Relaxed structures: TiMn2B6

In TiMn2B6, every Mn atom was replaced by Mo or W. Each began in the structure of TiMn2B6, and the atoms and the lattice relaxed within its symmetry.

TiMn2B6 (R-3m), spin-polarized, relaxed in PBEsol (our DFT code):
{"group": "R-3m", "cell": {"a": 5.158, "c": 9.021}, "sites": [["B", "18g", 0, 0.331, 0.5], ["Mn", "6c", 0, 0, 0.3308], ["Ti", "3a", 0, 0, 0]]}

TiW2B6 (R-3m), relaxed in PBEsol (our DFT code):
{"group": "R-3m", "cell": {"a": 5.249, "c": 9.69}, "sites": [["B", "18g", 0, 0.3309, 0.5], ["Ti", "3a", 0, 0, 0], ["W", "6c", 0, 0, 0.3232]]}

TiW2B6 (R-3m), held on the lattice of TiMn2B6, relaxed in PBE (Quantum ESPRESSO):
{"group": "R-3m", "cell": {"a": 5.185, "c": 9.243}, "sites": [["B", "18g", 0, 0.3324, 0.5], ["Ti", "3a", 0, 0, 0], ["W", "6c", 0, 0, 0.3272]]}

TiW2B6 (R-3m), held on the lattice of TiMn2B6, relaxed in PBEsol (our DFT code):
{"group": "R-3m", "cell": {"a": 5.159, "c": 9.018}, "sites": [["B", "18g", 0, 0.3332, 0.5], ["Ti", "3a", 0, 0, 0], ["W", "6c", 0, 0, 0.3291]]}
